Relaxed structures: AuAgCu2In

In AuAgCu2In, every Cu atom was replaced by Ni or Pd. Each began in the structure of AuAgCu2In, and the atoms and the lattice relaxed within its symmetry.

AuAgCu2In (R3m), unstable to distortion according to a learned potential, relaxed in PBEsol (VASP):
{"group": "R3m", "cell": {"a": 2.934, "c": 32.178}, "sites": [["Ag", "3a", 0, 0, 0.5939], ["Au", "3a", 0, 0, 0.8009], ["Cu", "3a", 0, 0, 0.1972], ["Cu", "3a", 0, 0, 0.4043], ["In", "3a", 0, 0, 0.0037]]}

AuAgCu2In (R3m), unstable to distortion according to a learned potential, relaxed in OFR2 (VASP):
{"group": "R3m", "cell": {"a": 2.954, "c": 31.935}, "sites": [["Ag", "3a", 0, 0, 0.4062], ["Au", "3a", 0, 0, 0.1991], ["Cu", "3a", 0, 0, 0.5957], ["Cu", "3a", 0, 0, 0.8029], ["In", "3a", 0, 0, 0.9961]]}

AuAgNi2In (R3m), unstable to distortion according to a learned potential, relaxed in PBEsol (VASP):
{"group": "R3m", "cell": {"a": 2.88, "c": 31.891}, "sites": [["Ag", "3a", 0, 0, 0.4053], ["Au", "3a", 0, 0, 0.1998], ["In", "3a", 0, 0, 0.9944], ["Ni", "3a", 0, 0, 0.5974], ["Ni", "3a", 0, 0, 0.803]]}

AuAgNi2In (R3m), unstable to distortion according to a learned potential, relaxed in OFR2 (VASP):
{"group": "R3m", "cell": {"a": 2.891, "c": 31.819}, "sites": [["Ag", "3a", 0, 0, 0.4055], ["Au", "3a", 0, 0, 0.1998], ["In", "3a", 0, 0, 0.9943], ["Ni", "3a", 0, 0, 0.5973], ["Ni", "3a", 0, 0, 0.8031]]}

AuAgPd2In (R3m), relaxed in PBEsol (VASP):
{"group": "R3m", "cell": {"a": 2.937, "c": 33.644}, "sites": [["Ag", "3a", 0, 0, 0.5976], ["Au", "3a", 0, 0, 0.8002], ["In", "3a", 0, 0, 0.0028], ["Pd", "3a", 0, 0, 0.1989], ["Pd", "3a", 0, 0, 0.4005]]}

AuAgPd2In (R3m), relaxed in OFR2 (VASP):
{"group": "R3m", "cell": {"a": 2.952, "c": 33.601}, "sites": [["Ag", "3a", 0, 0, 0.5976], ["Au", "3a", 0, 0, 0.8002], ["In", "3a", 0, 0, 0.0029], ["Pd", "3a", 0, 0, 0.1989], ["Pd", "3a", 0, 0, 0.4004]]}

AuAgPd2In (R3m), held on the lattice of AuAgCu2In, relaxed in r2SCAN (VASP):
{"group": "R3m", "cell": {"a": 2.979, "c": 32.159}, "sites": [["Ag", "3a", 0, 0, 0.4016], ["Au", "3a", 0, 0, 0.1999], ["In", "3a", 0, 0, 0.9977], ["Pd", "3a", 0, 0, 0.6001], ["Pd", "3a", 0, 0, 0.8007]]}

AuAgPd2In (R3m), held on the lattice of AuAgCu2In, relaxed in PBEsol (VASP):
{"group": "R3m", "cell": {"a": 2.934, "c": 32.176}, "sites": [["Ag", "3a", 0, 0, 0.4016], ["Au", "3a", 0, 0, 0.1998], ["In", "3a", 0, 0, 0.9979], ["Pd", "3a", 0, 0, 0.6], ["Pd", "3a", 0, 0, 0.8006]]}

AuAgPd2In (R3m), held on the lattice of AuAgCu2In, relaxed in OFR2 (VASP):
{"group": "R3m", "cell": {"a": 2.955, "c": 31.923}, "sites": [["Ag", "3a", 0, 0, 0.5984], ["Au", "3a", 0, 0, 0.8001], ["In", "3a", 0, 0, 0.0021], ["Pd", "3a", 0, 0, 0.1994], ["Pd", "3a", 0, 0, 0.3999]]}
